Relaxed structures: NiTeO4

One point defect at a time was put into NiTeO4: O vacancy (next to 2 Ni and 1 Te); Te-on-Ni antisite; O interstitial. The perfect cell has 36 atoms. Its lattice was held, and the atoms relaxed.

NiTeO4 (P-1), spin-polarized, relaxed in r2SCAN:
{"group": "P-1", "cell": {"a": 4.65, "b": 5.525, "c": 5.574, "alpha": 113.49, "beta": 90.02, "gamma": 90.01}, "sites": [["Ni", "1a", 0, 0, 0], ["Ni", "1f", 0.5, 0, 0.5], ["O", "2i", 0.1849, 0.8277, 0.641], ["O", "2i", 0.2173, 0.3498, 0.1691], ["O", "2i", 0.2827, 0.3497, 0.669], ["O", "2i", 0.3152, 0.8277, 0.1409], ["Te", "1e", 0.5, 0.5, 0], ["Te", "1g", 0, 0.5, 0.5]]}

NiTeO4 (started in P-1), spin-polarized, relaxed in PBEsol (doubtful: it relaxed to a cell whose proportions differ from the given one's by over 8%):
{"group": "P2_1/c", "cell": {"a": 5.507, "b": 4.636, "c": 5.61, "beta": 113.86}, "sites": [["Ni", "2a", 0, 0, 0], ["O", "4e", 0.1652, 0.1929, 0.3507], ["O", "4e", 0.342, 0.7128, 0.6634], ["Te", "2d", 0.5, 0, 0.5]]}

A neutral O vacancy (next to 2 Ni and 1 Te) in NiTeO4 (P-1), 36-atom cell, spin-polarized, relaxed in r2SCAN:
35
Lattice="-5.5259 4.6509 0.0086 -2.2125 -4.6514 5.1167 3.312 4.6488 5.1047" pbc="T T T"
Te -2.746 2.315 0.007
Ni -5.534 4.618 0.059
O -1.247 1.453 0.729
O -2.652 3.314 1.694
O -5.395 3.745 1.939
Ni -1.091 2.316 2.547
Te -3.849 4.634 2.572
O -2.343 0.826 3.299
O -2.346 5.522 3.265
O -5.057 1.27 3.376
O 0.458 1.31 3.422
O -3.721 3.654 4.231
O -3.727 -1.023 4.273
O 1.745 3.661 4.26
O -0.94 3.186 4.365
Te 0.549 2.325 5.092
Te -5.106 2.416 5.106
Ni -2.185 4.633 5.083
Ni -2.381 0.193 5.199
O -3.599 1.562 5.834
O -3.474 6.078 5.792
O -0.654 0.995 5.948
O -6.226 0.953 6.036
O -0.615 5.623 5.953
O 0.679 3.295 6.806
O -2.03 -0.851 6.896
O -4.86 3.383 6.907
O -2.014 3.734 6.918
Ni -3.287 6.856 7.575
Te -0.536 0.013 7.678
Ni -3.336 2.349 7.685
Te -0.549 4.631 7.663
O 0.948 0.911 8.423
O -1.753 1.322 8.519
O -3.146 3.183 9.529

A neutral O vacancy (next to 2 Ni and 1 Te) in NiTeO4 (P-1), 36-atom cell, spin-polarized, relaxed in PBEsol (doubtful: it relaxed to a cell whose proportions differ from the given one's by over 8%):
35
Lattice="-5.507 4.6355 0.039 -2.2326 -4.6355 5.1465 3.2744 4.6355 5.1075" pbc="T T T"
Ni -0.009 -0.023 0.042
O -1.223 1.416 0.779
O -2.629 3.282 1.745
O -5.405 3.709 1.925
Ni -1.105 2.31 2.563
Te -3.849 4.621 2.598
O -2.332 5.536 3.334
O -2.334 0.871 3.366
O -5.075 1.291 3.408
O 0.416 1.335 3.394
O -3.7 -0.998 4.338
O -0.988 3.212 4.349
O -3.718 3.669 4.3
O 1.738 3.678 4.298
Te 0.519 2.318 5.108
Ni -2.209 4.622 5.116
Te -4.97 -2.327 5.165
Ni -2.402 0.195 5.23
Te -5.122 2.412 5.152
O -0.701 0.946 5.927
O -3.596 1.541 5.921
O -0.67 5.58 5.949
O -3.459 6.017 5.87
O -6.245 0.931 6.05
O -2.097 -0.874 6.902
O 0.67 3.249 6.868
O -2.071 3.699 6.92
O -4.868 3.334 6.983
Ni -3.317 6.83 7.625
Te -0.581 0.012 7.706
Ni -3.366 2.351 7.737
Te -0.584 4.619 7.699
O 0.927 0.932 8.478
O -1.818 1.355 8.521
O -3.212 3.212 9.539

A neutral Te-on-Ni antisite in NiTeO4 (P-1), 36-atom cell, spin-polarized, relaxed in r2SCAN:
36
Lattice="-5.5259 4.6509 0.0086 -2.2125 -4.6514 5.1167 3.312 4.6488 5.1047" pbc="T T T"
Ni 0 0 0
Te -2.763 2.325 0.004
O -1.292 1.378 0.704
O -2.599 3.333 1.652
O -5.367 3.759 1.799
Ni -1.136 2.288 2.493
Te -3.752 4.714 2.548
Te -1.106 -2.326 2.558
Te -3.869 0 2.563
O -2.329 0.807 3.248
O 0.391 1.302 3.367
O -2.298 5.618 3.363
O -4.962 1.32 3.52
O -3.711 -1.073 4.197
O -1.016 3.252 4.309
O -3.71 3.621 4.298
O 1.713 3.572 4.296
O -0.823 -1.372 4.446
Te 0.418 2.286 4.998
Ni -2.227 -0.006 5.113
Ni -2.199 4.655 5.117
Te -4.845 2.363 5.232
O -3.603 6.02 5.784
O -0.716 1.028 5.932
O -6.14 1.076 5.934
O -3.41 1.396 5.921
O -0.716 5.722 6.033
O 0.536 3.328 6.71
O -2.128 -0.97 6.867
O -4.818 3.346 6.863
O -2.097 3.841 6.982
Te -0.674 -0.066 7.682
Ni -3.29 2.36 7.737
O 0.941 0.89 8.431
O -1.827 1.315 8.578
O -3.135 3.27 9.526

A neutral Te-on-Ni antisite in NiTeO4 (P-1), 36-atom cell, spin-polarized, relaxed in PBEsol (doubtful: it relaxed to a cell whose proportions differ from the given one's by over 8%):
36
Lattice="-5.507 4.6355 0.039 -2.2326 -4.6355 5.1465 3.2744 4.6355 5.1075" pbc="T T T"
Ni 0 0 0
Te -2.753 2.318 0.02
O -1.262 1.345 0.766
O -2.595 3.308 1.728
O -5.327 3.743 1.791
Ni -1.146 2.277 2.509
Te -1.116 -2.318 2.573
Te -3.87 0 2.593
Te -3.751 4.695 2.578
O -2.326 0.861 3.321
O 0.359 1.297 3.321
O -2.288 5.632 3.403
O -5.005 1.292 3.57
O -3.677 -1.063 4.256
O -1.06 3.263 4.284
O -3.712 3.646 4.329
O 1.721 3.597 4.299
O -0.904 -1.34 4.468
Te 0.401 2.275 4.997
Ni -2.211 4.636 5.138
Ni -2.254 0 5.155
Te -4.866 2.361 5.296
O -3.562 5.976 5.825
O -6.186 1.039 5.994
O -0.753 0.99 5.964
O -3.406 1.373 6.009
O -0.788 5.698 6.037
O 0.54 3.344 6.723
O -2.178 -0.997 6.89
O -4.824 3.338 6.972
O -2.14 3.775 6.972
Te -0.715 -0.059 7.715
Ni -3.319 2.358 7.784
O 0.861 0.892 8.502
O -1.87 1.328 8.565
O -3.204 3.29 9.527

A neutral O interstitial in NiTeO4 (P-1), 36-atom cell, spin-polarized, relaxed in r2SCAN:
37
Lattice="-5.5259 4.6509 0.0086 -2.2125 -4.6514 5.1167 3.312 4.6488 5.1047" pbc="T T T"
O -1.326 1.392 0.737
O -5.387 3.772 1.88
O -2.813 3.141 2.305
Ni -1.125 2.255 2.661
Te -3.983 4.693 2.703
O -2.367 0.805 3.334
O -2.452 5.561 3.33
O -5.091 1.268 3.478
O 0.367 1.304 3.512
O -3.7 -1.176 4.058
O 1.739 3.591 4.255
O -0.992 -1.519 4.416
O -3.909 3.723 4.415
O -0.967 3.192 4.453
Ni -2.244 -0.074 5.131
Ni -2.218 9.256 5.138
Te -5.025 2.283 5.168
Te 0.521 2.333 5.181
Ni -2.245 4.67 5.151
O -3.487 1.456 5.827
O -3.506 6.11 5.885
O -0.679 0.981 6.011
O -0.678 5.722 5.99
O -6.282 1.057 6.096
O -4.632 -0.911 6.156
O -4.887 3.3 6.844
O 0.679 3.379 6.789
O -2.05 3.792 6.937
O -2.057 -0.951 6.965
Ni -3.347 2.296 7.649
Te -0.555 4.661 7.648
Te -0.566 -0.075 7.67
Ni 2.183 2.294 7.699
O 0.892 0.834 8.412
O -1.838 1.196 8.478
O -3.166 3.134 9.438
Te -1.636 2.245 10.076

A neutral O interstitial in NiTeO4 (P-1), 36-atom cell, spin-polarized, relaxed in PBEsol (doubtful: it relaxed to a cell whose proportions differ from the given one's by over 8%):
37
Lattice="-5.507 4.6355 0.039 -2.2326 -4.6355 5.1465 3.2744 4.6355 5.1075" pbc="T T T"
O -1.316 1.376 0.797
O -5.392 3.721 1.856
O -2.795 3.05 2.348
Ni -1.128 -2.342 2.604
Ni -1.137 2.248 2.7
Te -3.97 4.673 2.712
O -2.345 0.824 3.411
O -2.411 5.546 3.383
O -5.124 1.284 3.487
O 0.346 1.324 3.487
O -3.687 -1.139 4.145
O 1.739 3.61 4.297
O -1.022 -1.458 4.38
O -1.006 3.207 4.445
O -3.893 3.743 4.479
Ni -2.258 -0.077 5.162
Te -5.035 2.284 5.207
Te 0.502 2.318 5.202
Ni -2.26 4.645 5.182
Ni -2.239 9.243 5.171
O -3.489 1.416 5.903
O -0.73 0.948 6.005
O -0.741 5.676 5.976
O -3.489 6.053 5.969
O -6.356 1.083 6.119
O -4.713 -0.891 6.243
O -4.878 3.272 6.922
O 0.671 3.34 6.851
O -2.095 3.736 6.938
O -2.116 -0.97 6.971
Te -0.605 -0.072 7.703
Ni -3.375 2.284 7.694
Te -0.593 4.647 7.684
O 0.864 0.873 8.48
O -1.902 1.222 8.484
O -3.228 3.165 9.441
Te -1.694 2.243 10.126
